Computed properties of Mo3Cr (Immm)

This crystal was modelled from V3Cr (Immm) by replacing V by Mo.

Method
We optimised the atoms and lattice with plane-wave r2SCAN in our DFT code, keeping the symmetry. We then ran RPA@r2SCAN (VASP) on the result. For comparison we relaxed it with the hybrid HSE06 (our DFT code) and PBEsol (our DFT code).

Computing times, on virtual CPUs of a shared Intel Xeon server
Method | k-points | One run
r2SCAN (our DFT code) | 12×12×12 | 3.1 min on 1 CPU
PBEsol (our DFT code) | 12×12×12 | 2 min on 1 CPU
MS-PBEl (VASP) | 12×12×12 | not given
r2SCAN (our DFT code, second run) | 12×12×12 | 84 s on 1 CPU
HSE06 (our DFT code) | 10×10×10 | 3.3 min on 6 CPUs
HISS (our DFT code) | 10×10×10 | 1.9 min on 6 CPUs
RPA@r2SCAN (VASP) | n/a | not given
One run is the wall time to compute the 4-atom cell from scratch, at fixed geometry with those k-points, plus any analysis of its bands, orbitals and charges, which differs between methods. The RPA's time for a cell covers about twenty starts of its program, on the primitive cell and several k-meshes, which count as one run.

The properties listed below are for a state with no moment on Cr. The RPA's numerical error is about 5 meV per atom in a crystal with a clear gap and 15 in one without, or at times three times that, so it doesn't resolve smaller differences. Its formation energies count from magnetic elements whose own energies can be 0.1 to 0.2 eV per atom off. The Fermi velocity is from interpolated bands, which at times puts it 10 to 20% too low. HSE06 tends to make a metal's bands too wide and its moments too large, so a GGA is often nearer to measurement. The density of states is a broadened average over interpolated bands, and can be 20% or more from the value at the Fermi level itself.

Structure
The crystal is orthorhombic (Immm). Its primitive cell in POSCAR format:
Mo3Cr
1.0
-3.0864 0 0
0 4.3645 0
1.5432 -2.1822 -4.352
Mo Cr
3 1
Direct
0 0 0
0.2475 0.7475 0.495
0.7525 0.2525 0.505
0.5 0.5 0

Properties
Property | r2SCAN | HSE06 | PBEsol | RPA@r2SCAN
Formation energy (eV/atom) | 0.131 | 0.323 | 0.064 | 0.067
Volume per atom (Å³) | 14.66 | 14.44 | 14.37 | n/a
Bulk modulus (GPa) | n/a | n/a | 275 | n/a
Density of states at E_F (states/eV per atom) | 0.61 | 0.44 | 0.69 | n/a
Shear modulus (GPa) | n/a | n/a | 119 | n/a
Debye temperature from elasticity (K) | n/a | n/a | 478 | n/a
Highest phonon at Γ (cm⁻¹) | 285 | 313 | 284 | n/a
Mean Fermi velocity (10⁵ m/s) | 6.4 | 7.8 | 6.0 | n/a

It has no band gap in r2SCAN, and the states at the Fermi level are mainly Mo d and Cr d. It has none in HSE06 or HISS either.

Stability
At 0 K, r2SCAN finds no imaginary vibration at the zone centre. In r2SCAN it is unstable against its elements.